Relaxed structures: GaAl2Sb3

Films of GaAl2Sb3 with (010) faces were cut to different thicknesses. Each has the bulk's composition, and bare surfaces. Indices refer to the conventional cell of the ordered crystal (Imm2). On the cubic axes of the simpler crystal in which Al and Ga aren't told apart, (010) is of the type {110}. The in-plane lattice was held at the bulk's, and all atoms relaxed.

GaAl2Sb3 (Imm2), relaxed in PBEsol (VASP):
{"group": "Imm2", "cell": {"a": 4.355, "b": 13.05, "c": 6.143}, "sites": [["Al", "4d", 0, 0.3336, 0.9999], ["Ga", "2a", 0, 0, 0.9999], ["Sb", "2b", 0, 0.5, 0.2527], ["Sb", "4d", 0, 0.1658, 0.2489]]}

The (010) surface of GaAl2Sb3 (Imm2), 6.5 Å film, relaxed in PBEsol (VASP):
6
Lattice="4.3547 0 0 0 6.1427 0 0 0 17.3438" pbc="T T F"
Sb 2.177 1.592 6.231
Al 0 0.263 6.995
Ga 2.177 2.703 8.672
Sb 0 4.337 8.672
Al 0 0.263 10.348
Sb 2.177 1.592 11.113

The (010) surface of GaAl2Sb3 (Imm2), 13.0 Å film, relaxed in PBEsol (VASP):
12
Lattice="4.3547 0 0 0 6.1427 0 0 0 23.8687" pbc="T T F"
Sb 2.177 1.647 6.217
Al 0 0.378 7.05
Ga 2.177 2.926 8.56
Sb 0 4.461 8.711
Sb 2.177 1.446 10.784
Al 0 6.035 10.887
Al 2.177 2.964 12.982
Sb 0 4.518 13.085
Sb 2.177 1.389 15.157
Ga 0 5.997 15.308
Al 2.177 3.449 16.818
Sb 0 4.718 17.652

The (010) surface of GaAl2Sb3 (Imm2), 19.6 Å film, relaxed in PBEsol (VASP):
18
Lattice="4.3547 0 0 0 6.1427 0 0 0 30.3936" pbc="T T F"
Sb 2.177 1.685 6.228
Al 0 0.408 7.044
Ga 2.177 2.954 8.578
Sb 0 4.49 8.698
Sb 2.177 1.484 10.807
Al 0 6.073 10.863
Al 2.177 3.001 13.011
Sb 0 4.544 13.046
Sb 2.177 1.458 15.197
Ga 0 6.084 15.197
Sb 0 4.544 17.348
Al 2.177 3.001 17.382
Al 0 6.073 19.531
Sb 2.177 1.484 19.586
Sb 0 4.49 21.696
Ga 2.177 2.954 21.816
Al 0 0.408 23.35
Sb 2.177 1.685 24.166
